Relaxed structures: Ge5Si3

In Ge5Si3, one Si atom in 24 (site 2 of 3) was replaced by Mn, Ga or Bi. All runs used one cell of 64 atoms, in which the atoms and the lattice relaxed.

Ge5Si3 (Pm), relaxed in r2SCAN+rVV10:
{"group": "Pm", "cell": {"a": 6.472, "b": 3.915, "c": 6.779, "beta": 90.0}, "sites": [["Ge", "1a", 0.0638, 0, 0.3336], ["Ge", "1a", 0.4429, 0, 0.3335], ["Ge", "1a", 0.935, 0, 0.6713], ["Ge", "1b", 0.4354, 0.5, 0.8329], ["Ge", "1b", 0.9345, 0.5, 0.1622], ["Si", "1a", 0.5626, 0, 0.668], ["Si", "1b", 0.0628, 0.5, 0.8331], ["Si", "1b", 0.563, 0.5, 0.1653]]}

Ge5Si3 (Pm), relaxed in HSEsol:
{"group": "Pm", "cell": {"a": 6.446, "b": 3.904, "c": 6.759, "beta": 90.0}, "sites": [["Ge", "1a", 0.0649, 0, 0.6711], ["Ge", "1a", 0.5571, 0, 0.3335], ["Ge", "1a", 0.9363, 0, 0.3336], ["Ge", "1b", 0.0652, 0.5, 0.1625], ["Ge", "1b", 0.5645, 0.5, 0.833], ["Si", "1a", 0.4376, 0, 0.668], ["Si", "1b", 0.4371, 0.5, 0.1653], ["Si", "1b", 0.9374, 0.5, 0.833]]}

Ge5Si3 (Pm), relaxed in HSE06:
{"group": "Pm", "cell": {"a": 6.492, "b": 3.933, "c": 6.81, "beta": 90.01}, "sites": [["Ge", "1a", 0.065, 0, 0.6714], ["Ge", "1a", 0.5567, 0, 0.3335], ["Ge", "1a", 0.9363, 0, 0.3336], ["Ge", "1b", 0.0653, 0.5, 0.1621], ["Ge", "1b", 0.5646, 0.5, 0.833], ["Si", "1a", 0.4376, 0, 0.6681], ["Si", "1b", 0.437, 0.5, 0.1652], ["Si", "1b", 0.9375, 0.5, 0.833]]}

Mn substituting for Si (site 2 of 3) in Ge5Si3 (Pm), 1 in 24, spin-polarized, relaxed in r2SCAN:
64
Lattice="6.5071 7.8588 -6.7893 -6.5071 7.8588 6.7893 6.5143 -7.8588 6.7962" pbc="T T T"
Ge 6.082 7.859 -4.554
Ge 2.884 3.927 -2.271
Ge 6.922 3.925 -2.267
Ge 9.386 3.926 -2.264
Ge 2.869 7.859 -2.266
Ge 2.884 11.791 -2.271
Si 3.67 1.963 -1.121
Ge 6.085 1.955 -1.103
Si 10.182 1.971 -1.112
Si 3.666 5.894 -1.135
Ge 6.072 5.892 -1.111
Si 3.666 9.823 -1.135
Si 0.41 1.968 1.138
Ge 2.831 1.966 1.142
Si 6.923 1.963 1.135
Ge 9.344 1.956 1.143
Si 0.445 5.908 1.145
Ge 2.856 5.886 1.126
Si 6.902 5.866 1.124
Si 0.445 9.809 1.145
Ge 2.856 9.832 1.126
Si 0.41 13.749 1.138
Ge 6.086 0 2.235
Ge -0.425 3.944 2.223
Ge 6.076 3.918 2.241
Ge -0.386 7.859 2.242
Ge 6.098 7.859 2.226
Ge -0.425 11.774 2.223
Si 3.665 0 2.258
Si 10.177 0 2.263
Si 3.667 3.927 2.258
Si 3.678 7.859 2.254
Ge 6.932 -3.921 4.534
Ge 0.426 0 4.529
Ge 2.891 0 4.539
Ge 6.917 0 4.535
Ge 0.415 3.934 4.522
Ge 2.879 3.932 4.525
Ge 6.932 3.921 4.534
Ge 0.459 7.859 4.521
Ge 2.913 7.859 4.54
Ge -3.655 7.859 4.561
Ge 6.085 -5.885 5.697
Si 3.664 -1.972 5.687
Ge 6.082 -1.964 5.713
Ge -0.435 1.967 5.679
Si 3.664 1.972 5.687
Ge 6.082 1.964 5.713
Si -2.837 5.896 5.668
Ge -0.422 5.904 5.686
Si 3.675 5.888 5.677
Ge 6.085 5.885 5.697
Ge 2.784 -2.008 7.921
Si 0.395 1.993 7.913
Ge 2.784 2.008 7.921
Ge -3.676 5.893 7.931
Si 0.416 5.896 7.925
Ge 2.837 5.903 7.932
Si 3.666 -3.931 9.037
Mn 3.687 0 9.027
Si -2.84 3.931 9.047
Ge -0.431 3.941 9.031
Si 3.666 3.931 9.037
Ge 0.416 0 11.333

Mn substituting for Si (site 2 of 3) in Ge5Si3 (Pm), 1 in 24, spin-polarized, relaxed in PBEsol:
64
Lattice="6.4878 7.8467 -6.78 -6.4878 7.8467 6.78 6.5011 -7.8467 6.7926" pbc="T T T"
Ge 6.062 7.847 -4.547
Ge 2.878 3.918 -2.268
Ge 6.905 3.918 -2.263
Ge 9.366 3.922 -2.256
Ge 2.863 7.847 -2.263
Ge 2.878 11.775 -2.268
Si 3.658 1.956 -1.119
Ge 6.066 1.955 -1.095
Si 10.158 1.967 -1.106
Si 3.652 5.884 -1.13
Ge 6.056 5.882 -1.104
Si 3.652 9.809 -1.13
Si 0.408 1.964 1.137
Ge 2.823 1.962 1.141
Si 6.907 1.962 1.138
Ge 9.323 1.959 1.147
Si 0.43 5.901 1.147
Ge 2.842 5.881 1.13
Si 6.889 5.863 1.127
Si 0.43 9.792 1.147
Ge 2.842 9.813 1.13
Si 0.408 13.729 1.137
Ge 6.073 0 2.234
Ge -0.426 3.936 2.221
Ge 6.063 3.916 2.241
Ge 6.083 7.847 2.228
Ge -0.426 11.758 2.221
Si 3.657 0 2.256
Si 10.151 0 2.264
Si 3.656 3.921 2.255
Ge -0.421 7.847 2.253
Si 3.667 7.847 2.255
Ge 6.917 -3.915 4.533
Ge 0.425 0 4.524
Ge 2.887 0 4.533
Ge 6.901 0 4.534
Ge 0.417 3.928 4.517
Ge 2.878 3.925 4.524
Ge 6.917 3.915 4.533
Ge -3.6 7.847 4.502
Ge 0.455 7.847 4.524
Ge 2.906 7.847 4.537
Ge 6.078 -5.883 5.691
Si 3.654 -1.966 5.686
Ge 6.065 -1.961 5.711
Ge -0.432 1.964 5.676
Si 3.654 1.966 5.686
Ge 6.065 1.961 5.711
Si -2.83 5.891 5.661
Ge -0.421 5.891 5.685
Si 3.67 5.879 5.674
Ge 6.078 5.883 5.691
Ge 2.796 -1.96 7.93
Si 0.401 1.983 7.907
Ge 2.796 1.96 7.93
Ge -3.664 5.885 7.921
Si 0.419 5.885 7.918
Ge 2.835 5.888 7.927
Si 3.659 -3.912 9.028
Mn 3.685 0 9.014
Si -2.832 3.926 9.035
Ge -0.424 3.931 9.021
Si 3.659 3.912 9.028
Ge 0.445 0 11.312

Mn substituting for Si (site 2 of 3) in Ge5Si3 (Pm), 1 in 24, spin-polarized, relaxed in r2SCAN+rVV10:
64
Lattice="6.4912 7.8357 -6.7681 -6.4912 7.8357 6.7681 6.4994 -7.8357 6.7759" pbc="T T T"
Ge 6.067 7.836 -4.539
Ge 2.876 3.915 -2.264
Ge 6.906 3.914 -2.26
Ge 9.362 3.916 -2.256
Ge 2.86 7.836 -2.259
Ge 2.876 11.756 -2.264
Ge 6.071 1.949 -1.1
Si 3.663 1.957 -1.12
Si 10.159 1.966 -1.108
Si 3.657 5.877 -1.132
Ge 6.056 5.875 -1.108
Si 3.657 9.794 -1.131
Si 0.41 1.962 1.135
Ge 2.824 1.96 1.137
Si 6.908 1.957 1.133
Ge 9.322 1.951 1.141
Si 6.885 5.849 1.121
Si 0.444 5.892 1.142
Ge 2.849 5.869 1.123
Si 0.444 9.78 1.142
Ge 2.849 9.803 1.123
Si 0.41 13.709 1.135
Ge 6.071 0 2.229
Ge -0.423 3.932 2.217
Ge 6.061 3.906 2.236
Ge -0.387 7.836 2.239
Si 3.669 7.836 2.247
Ge 6.083 7.836 2.22
Ge -0.423 11.739 2.217
Si 3.658 0 2.251
Si 10.154 0 2.257
Si 3.659 3.915 2.251
Ge 6.917 -3.909 4.52
Ge 0.426 0 4.515
Ge 2.884 0 4.525
Ge 6.9 0 4.522
Ge 0.415 3.922 4.508
Ge 2.871 3.92 4.512
Ge 6.917 3.909 4.52
Ge -3.646 7.836 4.541
Ge 0.461 7.836 4.509
Ge 2.906 7.836 4.527
Si -2.829 5.879 5.649
Ge 6.071 -5.868 5.679
Si 3.656 -1.965 5.671
Ge 6.068 -1.958 5.697
Ge -0.435 1.961 5.66
Si 3.656 1.965 5.671
Ge 6.068 1.958 5.697
Ge -0.42 5.886 5.668
Si 3.668 5.869 5.66
Ge 6.071 5.868 5.679
Ge 2.776 -1.999 7.899
Si 0.394 1.987 7.889
Ge 2.776 1.999 7.899
Ge -3.667 5.876 7.905
Si 0.416 5.878 7.901
Ge 2.831 5.885 7.909
Si 3.659 -3.918 9.01
Mn 3.681 0 8.997
Si -2.832 3.921 9.019
Ge -0.43 3.93 9.004
Si 3.659 3.918 9.01
Ge 0.417 0 11.297

Mn substituting for Si (site 2 of 3) in Ge5Si3 (Pm), 1 in 24, spin-polarized, relaxed in HSEsol:
64
Lattice="6.4679 7.8188 -6.7504 -6.4679 7.8188 6.7504 6.4756 -7.8188 6.7575" pbc="T T T"
Ge 6.047 7.819 -4.526
Ge 2.865 3.905 -2.259
Ge 6.881 3.905 -2.254
Ge 9.327 3.904 -2.254
Ge 2.847 7.819 -2.255
Ge 2.865 11.732 -2.259
Ge 6.052 1.945 -1.098
Si 3.649 1.956 -1.109
Si 10.123 1.964 -1.103
Si 3.643 5.865 -1.134
Ge 6.034 5.862 -1.11
Si 3.643 9.773 -1.134
Ge 9.289 1.944 1.138
Si 0.408 1.958 1.133
Ge 2.814 1.958 1.14
Si 6.882 1.954 1.131
Si 6.852 5.832 1.116
Si 0.45 5.878 1.14
Ge 2.845 5.856 1.116
Si 0.45 9.759 1.14
Ge 2.845 9.782 1.116
Si 0.408 13.68 1.133
Si 3.643 0 2.245
Ge 6.05 0 2.224
Ge -0.421 3.925 2.211
Si 3.645 3.909 2.245
Ge 6.038 3.895 2.234
Ge -0.36 7.819 2.236
Si 3.655 7.819 2.24
Ge 6.063 7.819 2.214
Ge -0.421 11.713 2.211
Si 10.116 0 2.25
Ge 6.892 -3.899 4.51
Ge 0.426 0 4.503
Ge 2.874 0 4.514
Ge 6.873 0 4.51
Ge 0.413 3.914 4.496
Ge 2.859 3.915 4.497
Ge 6.892 3.899 4.51
Ge 0.466 7.819 4.502
Ge 2.901 7.819 4.518
Ge -3.643 7.819 4.562
Si 3.642 -1.967 5.649
Ge -0.434 1.957 5.64
Si 3.642 1.967 5.649
Si -2.819 5.863 5.642
Si 3.655 5.855 5.647
Ge 6.05 -5.854 5.663
Ge 6.047 -1.953 5.682
Ge 6.047 1.953 5.682
Ge -0.416 5.874 5.652
Ge 6.05 5.854 5.663
Ge 2.754 -2.025 7.86
Si 0.384 1.987 7.867
Ge 2.754 2.025 7.86
Ge -3.654 5.861 7.89
Si 0.414 5.865 7.881
Ge 2.821 5.875 7.889
Si 3.644 -3.916 8.984
Mn 3.663 0 8.968
Si -2.823 3.91 8.996
Ge -0.43 3.924 8.984
Si 3.644 3.916 8.984
Ge 0.409 0 11.27

Mn substituting for Si (site 2 of 3) in Ge5Si3 (Pm), 1 in 24, spin-polarized, relaxed in HSE06:
64
Lattice="6.5155 7.8767 -6.8052 -6.5155 7.8767 6.8052 6.5204 -7.8767 6.8097" pbc="T T T"
Ge 6.09 7.877 -4.565
Ge 2.888 3.934 -2.277
Ge 6.93 3.933 -2.274
Ge 9.397 3.931 -2.274
Ge 2.872 7.877 -2.274
Ge 2.888 11.819 -2.277
Si 3.675 1.972 -1.113
Ge 6.094 1.958 -1.107
Si 10.194 1.977 -1.113
Si 3.67 5.908 -1.143
Ge 6.078 5.905 -1.119
Si 3.67 9.845 -1.143
Si 0.409 1.973 1.142
Si 6.929 1.967 1.138
Ge 9.354 1.957 1.145
Si 0.455 5.921 1.147
Ge 2.866 5.899 1.123
Si 6.9 5.874 1.123
Si 0.455 9.833 1.147
Ge 2.866 9.854 1.123
Si 0.409 13.781 1.142
Ge 2.833 1.973 1.151
Ge 6.092 0 2.239
Ge 6.081 3.924 2.248
Ge -0.424 3.954 2.227
Ge -0.358 7.877 2.245
Ge 6.107 7.877 2.229
Ge -0.424 11.799 2.227
Si 3.667 0 2.263
Si 10.187 0 2.266
Si 3.671 3.939 2.262
Si 3.681 7.877 2.256
Ge 6.939 -3.929 4.543
Ge 0.426 0 4.539
Ge 2.896 0 4.549
Ge 6.923 0 4.543
Ge 0.415 3.944 4.531
Ge 2.882 3.946 4.531
Ge 6.939 3.929 4.543
Ge 0.466 7.877 4.533
Ge -3.672 7.877 4.613
Ge 2.922 7.877 4.552
Ge 6.09 -5.897 5.71
Si 3.667 -1.983 5.691
Ge 6.089 -1.967 5.727
Ge -0.438 1.972 5.687
Si 3.667 1.983 5.691
Ge 6.089 1.967 5.727
Si -2.841 5.905 5.692
Ge -0.421 5.918 5.698
Si 3.678 5.9 5.692
Ge 6.09 5.897 5.71
Ge 2.771 -2.047 7.915
Si 0.385 2.003 7.928
Ge 2.771 2.047 7.915
Si 0.414 5.91 7.943
Ge 2.838 5.92 7.95
Ge -3.682 5.904 7.956
Mn 3.686 0 9.044
Si 3.667 -3.947 9.055
Si -2.845 3.938 9.068
Si 3.667 3.947 9.055
Ge -0.435 3.953 9.053
Ge 0.406 0 11.362

Ga substituting for Si (site 2 of 3) in Ge5Si3 (Pm), 1 in 24, relaxed in r2SCAN:
64
Lattice="6.493 7.8589 -6.8012 -6.493 7.8589 6.8012 6.4919 -7.8589 6.8001" pbc="T T T"
Ge 6.07 7.859 -4.564
Ge 2.881 3.917 -2.274
Ge 6.902 3.923 -2.273
Ge 9.364 3.919 -2.278
Ge 2.868 7.859 -2.271
Ge 2.881 11.801 -2.274
Si 3.646 1.954 -1.106
Ge 6.062 1.955 -1.106
Si 10.148 1.967 -1.117
Si 3.655 5.892 -1.138
Ge 6.062 5.893 -1.107
Si 3.655 9.826 -1.138
Si 0.406 1.97 1.14
Ge 2.826 1.974 1.15
Si 6.899 1.962 1.133
Ge 9.319 1.956 1.142
Si 0.429 5.904 1.139
Ge 2.841 5.891 1.124
Si 6.905 5.88 1.126
Si 0.429 9.814 1.139
Ge 2.841 9.827 1.124
Si 0.406 13.748 1.14
Ge 6.064 0 2.235
Ge -0.43 3.94 2.23
Ge 6.066 3.927 2.235
Ge -0.406 7.859 2.229
Ge 6.087 7.859 2.234
Ge -0.43 11.777 2.23
Si 3.645 0 2.265
Si 10.143 0 2.258
Si 3.654 3.937 2.26
Si 3.668 7.859 2.254
Ge 6.91 -3.929 4.532
Ge 0.419 0 4.534
Ge 2.883 0 4.545
Ge 6.896 0 4.534
Ge 0.409 3.936 4.528
Ge 2.871 3.94 4.524
Ge 6.91 3.929 4.532
Ge 0.434 7.859 4.516
Ge 2.889 7.859 4.537
Ge -3.619 7.859 4.552
Ge 6.062 -5.892 5.7
Si 3.644 -1.984 5.68
Ge 6.06 -1.968 5.706
Ge -0.431 1.966 5.694
Si 3.644 1.984 5.68
Ge 6.06 1.968 5.706
Si -2.847 5.905 5.695
Ge -0.431 5.903 5.695
Si 3.655 5.892 5.684
Ge 6.062 5.892 5.7
Ge 2.816 -1.982 7.924
Si 0.412 1.979 7.927
Ge 2.816 1.982 7.924
Si 0.406 5.897 7.935
Ge 2.826 5.903 7.944
Ge -3.667 5.885 7.951
Si 3.64 -3.929 9.042
Ge -0.428 3.931 9.036
Si 3.64 3.929 9.042
Ga 3.655 0 9.054
Si -2.839 3.922 9.061
Ge 0.424 0 11.348

Ga substituting for Si (site 2 of 3) in Ge5Si3 (Pm), 1 in 24, relaxed in PBEsol:
64
Lattice="6.4826 7.8541 -6.7952 -6.4826 7.8541 6.7952 6.4813 -7.8541 6.794" pbc="T T T"
Ge 6.06 7.854 -4.561
Ge 2.88 3.913 -2.273
Ge 6.89 3.921 -2.271
Ge 9.35 3.915 -2.276
Ge 2.863 7.854 -2.27
Ge 2.88 11.795 -2.273
Si 3.639 1.952 -1.103
Ge 6.051 1.953 -1.104
Si 10.131 1.966 -1.114
Si 3.648 5.888 -1.138
Ge 6.052 5.89 -1.106
Si 3.648 9.82 -1.138
Si 0.405 1.968 1.14
Si 6.888 1.961 1.132
Ge 9.303 1.954 1.143
Si 0.43 5.9 1.139
Ge 2.838 5.887 1.122
Si 6.892 5.876 1.126
Si 0.43 9.808 1.139
Ge 2.838 9.821 1.122
Si 0.405 13.74 1.14
Ge 2.82 1.973 1.151
Ge 6.054 0 2.231
Ge -0.43 3.938 2.226
Ge 6.056 3.924 2.232
Ge -0.406 7.854 2.225
Ge 6.078 7.854 2.231
Ge -0.43 11.77 2.226
Si 3.638 0 2.262
Si 10.126 0 2.256
Si 3.648 3.935 2.258
Si 3.661 7.854 2.251
Ge 6.9 -3.926 4.527
Ge 0.421 0 4.529
Ge 2.883 0 4.541
Ge 6.883 0 4.53
Ge 0.407 3.933 4.524
Ge 2.868 3.939 4.519
Ge 6.9 3.926 4.527
Ge -3.61 7.854 4.546
Ge 0.435 7.854 4.511
Ge 2.889 7.854 4.534
Ge 6.053 -5.888 5.696
Si 3.636 -1.984 5.675
Ge 6.049 -1.967 5.703
Ge -0.431 1.964 5.69
Si 3.636 1.984 5.675
Ge 6.049 1.967 5.703
Si -2.844 5.902 5.692
Ge -0.431 5.901 5.691
Si 3.648 5.888 5.681
Ge 6.053 5.888 5.696
Ge 2.811 -1.979 7.918
Si 0.41 1.978 7.921
Ge 2.811 1.979 7.918
Ge -3.662 5.881 7.946
Si 0.405 5.893 7.928
Ge 2.821 5.9 7.938
Si 3.633 -3.927 9.032
Ga 3.649 0 9.044
Ge -0.427 3.93 9.027
Si 3.633 3.927 9.032
Si -2.835 3.919 9.053
Ge 0.423 0 11.337

Ga substituting for Si (site 2 of 3) in Ge5Si3 (Pm), 1 in 24, relaxed in r2SCAN+rVV10:
64
Lattice="6.4769 7.8365 -6.7813 -6.4769 7.8365 6.7813 6.4757 -7.8365 6.7802" pbc="T T T"
Ge 6.055 7.837 -4.55
Ge 2.873 3.905 -2.267
Ge 6.885 3.912 -2.266
Ge 9.34 3.907 -2.271
Ge 2.859 7.837 -2.265
Ge 2.873 11.768 -2.267
Si 3.637 1.948 -1.103
Ge 6.046 1.95 -1.103
Si 10.123 1.962 -1.114
Si 3.646 5.875 -1.135
Ge 6.047 5.876 -1.104
Si 3.646 9.798 -1.135
Si 0.405 1.964 1.137
Ge 2.818 1.968 1.147
Si 6.882 1.956 1.13
Ge 9.295 1.951 1.14
Si 0.429 5.887 1.136
Ge 2.834 5.874 1.12
Si 6.888 5.863 1.123
Si 0.429 9.786 1.136
Ge 2.834 9.799 1.12
Si 0.405 13.709 1.137
Ge 6.049 0 2.229
Ge -0.429 3.929 2.224
Ge 6.05 3.916 2.229
Ge -0.406 7.837 2.223
Si 3.659 7.837 2.247
Ge 6.072 7.837 2.228
Ge -0.429 11.744 2.224
Si 3.636 0 2.259
Si 10.119 0 2.252
Si 3.646 3.926 2.254
Ge 6.894 -3.918 4.518
Ge 0.42 0 4.52
Ge 2.876 0 4.532
Ge 6.878 0 4.521
Ge 0.408 3.925 4.515
Ge 2.863 3.929 4.51
Ge 6.894 3.918 4.518
Ge -3.611 7.837 4.537
Ge 0.434 7.837 4.503
Ge 2.881 7.837 4.524
Ge 6.047 -5.875 5.683
Si 3.635 -1.978 5.663
Ge 6.045 -1.962 5.689
Ge -0.43 1.96 5.677
Si 3.635 1.978 5.663
Ge 6.045 1.962 5.689
Si -2.84 5.888 5.678
Ge -0.431 5.887 5.678
Si 3.646 5.875 5.668
Ge 6.047 5.875 5.683
Ge 2.808 -1.976 7.901
Si 0.411 1.973 7.905
Ge 2.808 1.976 7.901
Ge -3.659 5.869 7.928
Si 0.406 5.88 7.911
Ge 2.818 5.886 7.921
Si 3.632 -3.918 9.016
Ga 3.646 0 9.027
Si -2.831 3.91 9.035
Ge -0.426 3.92 9.01
Si 3.632 3.918 9.016
Ge 0.423 0 11.314

Bi substituting for Si (site 2 of 3) in Ge5Si3 (Pm), 1 in 24, relaxed in r2SCAN:
64
Lattice="6.4974 7.9117 -6.8292 -6.4974 7.9117 6.8292 6.5025 -7.9117 6.834" pbc="T T T"
Ge 6.076 7.912 -4.584
Ge 2.875 3.949 -2.28
Ge 9.374 3.926 -2.295
Ge 6.907 3.954 -2.277
Ge 2.87 7.912 -2.286
Ge 2.875 11.875 -2.28
Si 3.651 5.937 -1.158
Si 3.651 9.887 -1.158
Si 3.667 2.013 -1.072
Ge 6.083 1.982 -1.095
Si 10.156 1.985 -1.105
Ge 6.058 5.932 -1.13
Si 0.407 1.975 1.147
Si 0.449 5.907 1.117
Ge 2.868 5.932 1.117
Si 6.856 5.893 1.119
Si 0.449 9.916 1.117
Ge 2.868 9.892 1.117
Si 0.407 13.848 1.147
Ge 2.828 1.993 1.178
Si 6.907 1.976 1.152
Ge 9.327 1.951 1.157
Ge 6.074 0 2.241
Ge -0.413 3.958 2.241
Ge 6.12 7.912 2.238
Ge -0.413 11.866 2.241
Si 3.652 0 2.273
Si 10.154 0 2.273
Ge 6.063 3.94 2.254
Si 3.652 3.972 2.27
Ge -0.159 7.912 2.254
Si 3.675 7.912 2.262
Ge 6.905 0 4.547
Ge 2.877 3.986 4.535
Ge 6.91 -3.961 4.554
Ge 0.412 0 4.552
Ge 2.879 0 4.559
Ge 0.41 3.958 4.553
Ge 6.91 3.961 4.554
Ge 0.463 7.912 4.605
Ge 2.929 7.912 4.573
Ge -3.707 7.912 4.837
Si 3.667 -2.011 5.644
Si 3.667 2.011 5.644
Ge 6.065 -5.917 5.744
Ge 6.083 -1.979 5.719
Ge -0.44 1.98 5.699
Ge 6.083 1.979 5.719
Ge -0.414 5.93 5.734
Si 3.659 5.927 5.724
Ge 6.065 5.917 5.744
Si -2.831 5.899 5.757
Ge 2.744 -2.229 7.833
Ge 2.744 2.229 7.833
Si 0.359 2.019 7.948
Ge -3.669 5.919 8.008
Si 0.41 5.935 7.981
Ge 2.83 5.961 7.987
Si 3.667 -4.012 9.103
Bi 3.638 0 9.095
Si -2.845 3.94 9.099
Ge -0.434 3.972 9.083
Si 3.667 4.012 9.103
Ge 0.36 0 11.424

Bi substituting for Si (site 2 of 3) in Ge5Si3 (Pm), 1 in 24, relaxed in PBEsol:
64
Lattice="6.4807 7.9093 -6.8229 -6.4807 7.9093 6.8229 6.488 -7.9093 6.8299" pbc="T T T"
Ge 6.062 7.909 -4.579
Ge 2.872 3.948 -2.277
Ge 9.353 3.925 -2.29
Ge 6.89 3.953 -2.274
Ge 2.864 7.909 -2.285
Ge 2.872 11.87 -2.277
Si 3.64 5.936 -1.158
Si 3.64 9.883 -1.158
Si 3.658 2.016 -1.072
Ge 6.071 1.983 -1.093
Si 10.128 1.986 -1.1
Ge 6.043 5.931 -1.128
Si 0.405 1.972 1.146
Si 0.448 5.903 1.115
Ge 2.863 5.931 1.115
Si 6.833 5.893 1.12
Si 0.448 9.915 1.115
Ge 2.863 9.888 1.115
Si 0.405 13.847 1.146
Ge 2.822 1.99 1.177
Si 6.889 1.979 1.153
Ge 9.305 1.953 1.16
Ge 6.061 0 2.236
Ge -0.408 3.955 2.237
Ge 6.102 7.909 2.235
Ge -0.408 11.863 2.237
Si 3.643 0 2.269
Si 10.129 0 2.272
Ge 6.048 3.937 2.255
Si 3.64 3.97 2.267
Ge -0.148 7.909 2.253
Si 3.661 7.909 2.26
Ge 0.412 0 4.549
Ge 6.888 0 4.542
Ge 0.409 3.956 4.549
Ge 2.872 3.984 4.533
Ge 6.893 -3.959 4.553
Ge 2.878 0 4.553
Ge 6.893 3.959 4.553
Ge 0.465 7.909 4.607
Ge 2.931 7.909 4.572
Ge -3.701 7.909 4.837
Si 3.659 -2.008 5.638
Si 3.659 2.008 5.638
Ge 6.051 -5.914 5.742
Ge 6.072 -1.977 5.716
Ge -0.438 1.978 5.694
Ge 6.072 1.977 5.716
Ge -0.41 5.926 5.73
Si 3.648 5.923 5.723
Ge 6.051 5.914 5.742
Si -2.822 5.893 5.751
Ge 2.738 -2.224 7.828
Ge 2.738 2.224 7.828
Si 0.352 2.016 7.943
Ge -3.659 5.919 8
Si 0.409 5.931 7.976
Ge 2.824 5.956 7.983
Si 3.662 -4.01 9.099
Bi 3.634 0 9.092
Si -2.841 3.94 9.09
Ge -0.432 3.972 9.078
Si 3.662 4.01 9.099
Ge 0.351 0 11.411

Bi substituting for Si (site 2 of 3) in Ge5Si3 (Pm), 1 in 24, relaxed in r2SCAN+rVV10:
64
Lattice="6.4823 7.8889 -6.8066 -6.4823 7.8889 6.8066 6.4867 -7.8889 6.8108" pbc="T T T"
Ge 6.062 7.889 -4.569
Ge 2.867 3.936 -2.272
Ge 6.892 3.943 -2.269
Ge 9.351 3.914 -2.287
Ge 2.862 7.889 -2.279
Ge 2.867 11.841 -2.272
Si 3.642 5.92 -1.155
Si 3.642 9.858 -1.155
Si 3.659 2.008 -1.069
Ge 6.068 1.977 -1.093
Si 10.132 1.979 -1.101
Ge 6.042 5.915 -1.127
Si 0.406 1.969 1.144
Si 6.891 1.971 1.149
Si 0.448 5.89 1.114
Ge 2.861 5.915 1.113
Si 6.84 5.876 1.116
Si 0.448 9.888 1.114
Ge 2.861 9.862 1.113
Si 0.406 13.808 1.144
Ge 9.304 1.945 1.154
Ge 2.821 1.988 1.175
Ge 6.058 0 2.232
Ge -0.413 3.947 2.234
Ge 6.048 3.928 2.246
Ge -0.16 7.889 2.247
Ge 6.106 7.889 2.231
Ge -0.413 11.831 2.234
Si 3.643 0 2.264
Si 10.131 0 2.264
Si 3.644 3.962 2.262
Si 3.668 7.889 2.254
Ge 6.894 -3.95 4.538
Ge 0.411 0 4.537
Ge 2.871 0 4.543
Ge 6.889 0 4.531
Ge 0.41 3.946 4.538
Ge 6.894 3.95 4.538
Ge 2.869 3.974 4.519
Ge 0.462 7.889 4.59
Ge 2.921 7.889 4.557
Ge -3.699 7.889 4.822
Si 3.659 -2.004 5.624
Si 3.659 2.004 5.624
Ge 6.05 -5.9 5.723
Ge 6.069 -1.973 5.699
Ge -0.44 1.974 5.68
Ge 6.069 1.973 5.699
Si -2.823 5.881 5.738
Ge -0.414 5.912 5.714
Si 3.65 5.909 5.705
Ge 6.05 5.9 5.723
Ge 2.737 -2.223 7.806
Ge 2.737 2.223 7.806
Si 0.358 2.012 7.922
Ge -3.661 5.901 7.982
Si 0.409 5.918 7.955
Ge 2.822 5.944 7.961
Si 3.659 -4 9.073
Bi 3.628 0 9.065
Si -2.838 3.927 9.069
Ge -0.434 3.961 9.053
Si 3.659 4 9.073
Ge 0.359 0 11.385

Bi substituting for Si (site 2 of 3) in Ge5Si3 (Pm), 1 in 24, relaxed in HSE06:
64
Lattice="6.4996 7.9249 -6.8379 -6.4996 7.9249 6.8379 6.5047 -7.9249 6.8428" pbc="T T T"
Ge 6.078 7.925 -4.59
Ge 9.379 3.934 -2.295
Ge 2.878 3.957 -2.282
Ge 6.91 3.96 -2.278
Ge 2.873 7.925 -2.288
Ge 2.878 11.893 -2.282
Si 3.652 5.947 -1.158
Si 3.652 9.903 -1.158
Si 3.668 2.017 -1.076
Ge 6.087 1.985 -1.097
Si 10.159 1.988 -1.107
Ge 6.061 5.942 -1.131
Si 0.406 1.977 1.148
Si 0.446 5.917 1.119
Ge 2.868 5.942 1.119
Si 6.857 5.903 1.122
Si 0.446 9.933 1.119
Ge 2.868 9.908 1.119
Si 0.406 13.873 1.148
Ge 2.829 1.995 1.177
Si 6.908 1.981 1.154
Ge 9.33 1.956 1.158
Ge 6.078 0 2.244
Ge -0.411 3.963 2.244
Ge 6.121 7.925 2.241
Ge -0.411 11.887 2.244
Si 3.653 0 2.275
Si 10.155 0 2.275
Ge 6.065 3.946 2.257
Si 3.65 3.977 2.271
Ge -0.166 7.925 2.257
Si 3.674 7.925 2.264
Ge 2.88 3.991 4.543
Ge 6.912 -3.967 4.56
Ge 0.412 0 4.557
Ge 2.882 0 4.565
Ge 6.908 0 4.554
Ge 0.41 3.965 4.56
Ge 6.912 3.967 4.56
Ge 0.463 7.925 4.61
Ge 2.932 7.925 4.579
Ge -3.704 7.925 4.834
Ge 6.069 -5.927 5.75
Si 3.668 -2.013 5.653
Ge 6.087 -1.983 5.726
Ge -0.439 1.983 5.707
Si 3.668 2.013 5.653
Ge 6.087 1.983 5.726
Ge -0.413 5.94 5.74
Si 3.659 5.937 5.731
Ge 6.069 5.927 5.75
Si -2.831 5.908 5.762
Ge 2.747 -2.229 7.847
Ge 2.747 2.229 7.847
Si 0.357 2.021 7.959
Ge -3.67 5.93 8.015
Si 0.408 5.944 7.992
Ge 2.831 5.969 7.996
Si 3.669 -4.019 9.116
Bi 3.637 0 9.104
Si -2.849 3.948 9.109
Ge -0.435 3.979 9.095
Si 3.669 4.019 9.116
Ge 0.36 0 11.437
